W4Ir3RhCo2 (C2)

W4Ir3RhCo2 was modelled from Ru2Rh2Co (Immm; itself made from Rh by substitution) by replacing 75% of the Rh by Ir in an ordered pattern, then replacing Ru by W.

PBEsol: plane-wave DFT (VASP), gave the structure
MACE-MPA-0: machine-learned potential, relaxed for itself
rMS-RPBEl: meta-GGA DFT (VASP), at the PBEsol geometry
r2SCAN: meta-GGA DFT (GPAW), at the PBEsol geometry

Computing times, on virtual CPUs of a shared Intel Xeon server
Method | k-points | One run
PBEsol (VASP) | 7×7×7 | not given
rMS-RPBEl (VASP) | 7×7×7 | not given
r2SCAN (GPAW) | 7×7×7 | 20 min on 8 CPUs
MACE-MPA-0 | n/a | under 1 s on 1 CPU
One run is the wall time to compute the 10-atom cell from scratch, at fixed geometry with those k-points, plus any analysis of its bands, orbitals and charges, which differs between methods.

The properties listed below are for a state with no moment on Co. rMS-RPBEl is a regularised meta-GGA “made simple”, meant for molecules on metals. The density of states is a broadened average over interpolated bands, and can be 20% or more from the value at the Fermi level itself.

The crystal is monoclinic (C2). Its primitive cell in POSCAR format:
W4Ir3RhCo2
1.0
2.7185 3.7776 0
2.719 -3.7779 0
-1.3592 -1.8888 -6.7637
Co W Ir Rh
2 4 3 1
Direct
0.9997 0 0.9994
0.4992 0.5 0.9984
0.4015 0 0.8031
0.9015 0.5 0.803
0.0987 0.5 0.1974
0.5992 0 0.1984
0.1937 0 0.3875
0.6934 0.5 0.3867
0.8067 0 0.6133
0.3064 0.5 0.6128

Property | Method and value
Formation energy (eV/atom) | PBEsol gives −0.120, MACE-MPA-0 gives −0.120
Volume per atom (Å³) | PBEsol gives 13.89, MACE-MPA-0 gives 14.26
Bulk modulus (GPa) | MACE-MPA-0 gives 277
Density of states at E_F (states/eV per atom) | PBEsol gives 0.89, rMS-RPBEl gives 0.79, r2SCAN gives 0.78

It has no band gap in PBEsol, and the states at the Fermi level are mainly Co d, W d and Ir d.

At 0 K, MACE-MPA-0 finds no imaginary vibration in a supercell of 80 atoms.